Crystal record: Rh8Pt (I4/mmm)

The starting structure is a calculated one from the Alexandria database (agm003268400).

Structure relaxed by r2SCAN in our DFT code. Also run on that structure: the hybrid HSE06 (our DFT code). Relaxed separately: PBEsol (our DFT code) and the machine-learned potential SevenNet-0.

Computing times, on virtual CPUs of a shared AMD EPYC server
Method | k-points | One run
r2SCAN (our DFT code) | 8×8×8 | 69 s on 1 CPU
r2SCAN (VASP) | 8×8×8 | not given
PBEsol (our DFT code) | 8×8×8 | 43 s on 1 CPU
TM (VASP) | 8×8×8 | not given
r2SCAN+SOC (our DFT code) | 8×8×8 | 72 s on 4 CPUs
HSE06 (our DFT code) | 8×8×8 | 85 s on 12 CPUs
HSE12s (our DFT code) | 8×8×8 | 76 s on 12 CPUs
SevenNet-0 | n/a | under 1 s on 1 CPU
One run is the wall time to compute the 9-atom cell from scratch, at fixed geometry with those k-points, plus any analysis of its bands, orbitals and charges, which differs between methods.

HSE06 tends to make a metal's bands too wide and its moments too large, so a GGA is often nearer to measurement. The density of states is a broadened average over interpolated bands, and can be 20% or more from the value at the Fermi level itself.

Property | r2SCAN | HSE06 | PBEsol | SevenNet-0
Formation energy (eV/atom) | −0.013 | n/a | −0.011 | −0.008
Volume per atom (Å³) | 13.89 | n/a | 13.67 | 14.42
Bulk modulus (GPa) | n/a | n/a | 296 | 264
Density of states at E_F (states/eV per atom) | 1.35 | 0.94 | 1.36 | n/a
Shear modulus (GPa) | n/a | n/a | 167 | 65
Debye temperature from elasticity (K) | n/a | n/a | 483 | 308
Highest phonon at Γ (cm⁻¹) | n/a | n/a | 233 | 212

It has no band gap in r2SCAN, and the states at the Fermi level are mainly Rh d. It has none in HSE06 or HSE12s either.

At 0 K, PBEsol finds no imaginary vibration at the zone centre.

data_Rh8Pt
_symmetry_space_group_name_H-M 'I4/mmm'
_symmetry_Int_Tables_number 139
_cell_length_a 8.097
_cell_length_b 8.097
_cell_length_c 3.813
_cell_angle_alpha 90
_cell_angle_beta 90
_cell_angle_gamma 90
loop_
_atom_site_label
_atom_site_fract_x
_atom_site_fract_y
_atom_site_fract_z
Rh1 0.3312 0.3312 0
Rh2 0 0.3355 0
Pt1 0 0 0